Crystal record: FeCo4Ni2Pd (Pm)

FeCo4Ni2Pd was modelled from FeCo4Pd3 (Pm; itself made from Co by substitution) by replacing 66.7% of the Pd by Ni in an ordered pattern.

The geometry is from r2SCAN (VASP, 450 eV cutoff) under symmetry constraints. Single-point runs followed with MGGAC (VASP). Values from PBEsol (GPAW) and the machine-learned potential SevenNet-0 follow a separate relaxation.

Computing times, on virtual CPUs of a shared Intel Xeon server
Method | k-points | One run
r2SCAN (VASP) | 8×14×4 | not given
PBEsol (GPAW) | 8×14×4 | 9.9 min on 8 CPUs
MGGAC (VASP) | 8×14×4 | not given
SevenNet-0 | n/a | under 1 s on 1 CPU
PBEsol+DMFT (w2dynamics) | 14×8×4 | not given
One run is the wall time to compute the 8-atom cell from scratch, at fixed geometry with those k-points, plus any analysis of its bands, orbitals and charges, which differs between methods. DMFT's k-points and times are for primitive cells, which can have fewer atoms, and one run covers its bands and all the iterations of its loop.

r2SCAN tends to overstate a metal's moments. MGGAC is a meta-GGA whose exchange comes from a model hole and depends on the kinetic energy density alone. The density of states is a broadened average over interpolated bands, and can be 20% or more from the value at the Fermi level itself. The spins were started parallel, and another order may lie lower.

Monoclinic, Pm (No. 6), with a = 4.321 Å, b = 2.564 Å, c = 8.434 Å, β = 101.1°
Fe 1a (0.247, 0, 0.741)
Co 1b (0.760, 1/2, 0.745), 1b (0.242, 1/2, 0.255), 1b (0.986, 1/2, 0.494), 1a (0.763, 0, 0.263)
Ni 1a (0.004, 0, 0.000), 1a (0.493, 0, 1/2)
Pd 1b (0.506, 1/2, 0.002)

At 0 K, SevenNet-0 finds no imaginary vibration in a supercell of 64 atoms.

Property | r2SCAN | PBEsol | SevenNet-0 | MGGAC
Formation energy (eV/atom) | 0.018 | 0.045 | 0.023 | n/a
Spin moment per atom (μB) | 1.51 | 1.37 | n/a | 1.53
Volume per atom (Å³) | 11.47 | 11.20 | 11.48 | n/a
Bulk modulus (GPa) | n/a | n/a | 179 | n/a
Density of states at E_F (states/eV per atom) | 0.82 | 1.03 | n/a | 0.73

It has no band gap in r2SCAN, and the states at the Fermi level are mainly Co d and Ni d. Dynamical mean-field theory (PBEsol+DMFT in w2dynamics; U = 7.3 eV and J = 0.88 eV on Co d; U = 6.6 eV and J = 0.82 eV on Fe d; U = 8.5 eV and J = 0.93 eV on Ni d; U = 5.1 eV and J = 0.7 eV on Pd d) describes the paramagnet at 600 K. Such results depend on U and J. The paramagnet is a metal whose carriers scatter off the localised d electrons of Fe, so no mass enhancement is given. It has unscreened d moments of up to 2.4 μB.